Relaxed structures: V4Pt5Pd

The amount of Ir in V4Pt5Pd was varied, by putting it in place of one Pt atom (site 3 of 3) in cells of 20 and 10 atoms. In each cell the atoms and the lattice relaxed.

V4Pt5Pd (P4/mmm), relaxed in LDA (Quantum ESPRESSO):
{"group": "P4/mmm", "cell": {"a": 2.667, "c": 19.177}, "sites": [["Pd", "1a", 0, 0, 0], ["Pt", "1d", 0.5, 0.5, 0.5], ["Pt", "2h", 0.5, 0.5, 0.1082], ["Pt", "2h", 0.5, 0.5, 0.3015], ["V", "2g", 0, 0, 0.202], ["V", "2g", 0, 0, 0.4006]]}

V4Pt5Pd (P4/mmm), relaxed in mBEEF (VASP):
{"group": "P4/mmm", "cell": {"a": 2.669, "c": 19.399}, "sites": [["Pd", "1a", 0, 0, 0], ["Pt", "1d", 0.5, 0.5, 0.5], ["Pt", "2h", 0.5, 0.5, 0.108], ["Pt", "2h", 0.5, 0.5, 0.3015], ["V", "2g", 0, 0, 0.2021], ["V", "2g", 0, 0, 0.4006]]}

Ir substituting for Pt (site 3 of 3) in V4Pt5Pd (P4/mmm), 10% Ir, relaxed in r2SCAN (VASP):
20
Lattice="-2.7048 2.7048 0 -2.7048 -2.7048 0 2.7048 0 19.4227" pbc="T T T"
Pd -2.705 0 0.017
Pd 0 0 0.017
Pt -1.352 -1.352 2.127
Pt -1.352 1.352 2.14
V -2.705 0 3.984
V 0 0 3.984
Ir -1.352 -1.352 5.867
Pt -1.352 1.352 5.861
V -2.705 0 7.736
V 0 0 7.736
Pt -1.352 -1.352 9.703
Pt -1.352 1.352 9.677
V -2.705 0 11.62
V 0 0 11.62
Pt -1.352 -1.352 13.55
Pt -1.352 1.352 13.551
V -2.705 0 15.488
V 0 0 15.488
Pt -1.352 -1.352 17.32
Pt -1.352 1.352 17.32

Ir substituting for Pt (site 3 of 3) in V4Pt5Pd (P4/mmm), 10% Ir, relaxed in PBEsol (VASP):
20
Lattice="-2.6882 2.6882 0 -2.6882 -2.6882 0 2.6882 0 19.2609" pbc="T T T"
Pd -2.688 0 0.015
Pd 0 0 0.015
Pt -1.344 -1.344 2.094
Pt -1.344 1.344 2.106
V -2.688 0 3.939
V 0 0 3.939
Ir -1.344 -1.344 5.81
Pt -1.344 1.344 5.806
V -2.688 0 7.671
V 0 0 7.671
Pt -1.344 -1.344 9.625
Pt -1.344 1.344 9.6
V -2.688 0 11.528
V 0 0 11.528
Pt -1.344 -1.344 13.444
Pt -1.344 1.344 13.445
V -2.688 0 15.368
V 0 0 15.368
Pt -1.344 -1.344 17.188
Pt -1.344 1.344 17.189

Ir substituting for Pt (site 3 of 3) in V4Pt5Pd (P4/mmm), 10% Ir, relaxed in mBEEF (VASP):
20
Lattice="-2.6738 2.6738 0 -2.6738 -2.6738 0 2.6738 0 19.2877" pbc="T T T"
Pd -2.674 0 0.025
Pd 0 0 0.025
Pt -1.337 -1.337 2.106
Pt -1.337 1.337 2.115
V -2.674 0 3.945
V 0 0 3.945
Ir -1.337 -1.337 5.824
Pt -1.337 1.337 5.816
V -2.674 0 7.679
V 0 0 7.679
Pt -1.337 -1.337 9.629
Pt -1.337 1.337 9.616
V -2.674 0 11.535
V 0 0 11.535
Pt -1.337 -1.337 13.461
Pt -1.337 1.337 13.461
V -2.674 0 15.38
V 0 0 15.38
Pt -1.337 -1.337 17.216
Pt -1.337 1.337 17.217

Ir substituting for Pt (site 3 of 3) in V4Pt5Pd (P4/mmm), 20% Ir, relaxed in r2SCAN (VASP):
10
Lattice="2.7099 0 0 0 2.7099 0 0 0 19.3285" pbc="T T T"
Pd 0 0 0.032
Pt 1.355 1.355 2.146
V 0 0 4.002
Ir 1.355 1.355 5.838
V 0 0 7.664
Pt 1.355 1.355 9.624
V 0 0 11.551
Pt 1.355 1.355 13.473
V 0 0 15.412
Pt 1.355 1.355 17.237

Ir substituting for Pt (site 3 of 3) in V4Pt5Pd (P4/mmm), 20% Ir, relaxed in PBEsol (VASP):
10
Lattice="2.6928 0 0 0 2.6928 0 0 0 19.1741" pbc="T T T"
Pd 0 0 0.027
Pt 1.346 1.346 2.108
V 0 0 3.953
Ir 1.346 1.346 5.784
V 0 0 7.604
Pt 1.346 1.346 9.555
V 0 0 11.466
Pt 1.346 1.346 13.374
V 0 0 15.301
Pt 1.346 1.346 17.111

Ir substituting for Pt (site 3 of 3) in V4Pt5Pd (P4/mmm), 20% Ir, relaxed in LDA (Quantum ESPRESSO):
10
Lattice="2.6733 0 0 0 2.6733 0 0 0 19.0223" pbc="T T T"
Pd 0 0 0.025
Pt 1.337 1.337 2.091
V 0 0 3.919
Ir 1.337 1.337 5.739
V 0 0 7.547
Pt 1.337 1.337 9.482
V 0 0 11.376
Pt 1.337 1.337 13.268
V 0 0 15.179
Pt 1.337 1.337 16.972

Ir substituting for Pt (site 3 of 3) in V4Pt5Pd (P4/mmm), 20% Ir, relaxed in mBEEF (VASP):
10
Lattice="2.6732 0 0 0 2.6732 0 0 0 19.2455" pbc="T T T"
Pd 0 0 0.028
Pt 1.337 1.337 2.12
V 0 0 3.972
Ir 1.337 1.337 5.805
V 0 0 7.634
Pt 1.337 1.337 9.581
V 0 0 11.51
Pt 1.337 1.337 13.423
V 0 0 15.354
Pt 1.337 1.337 17.177
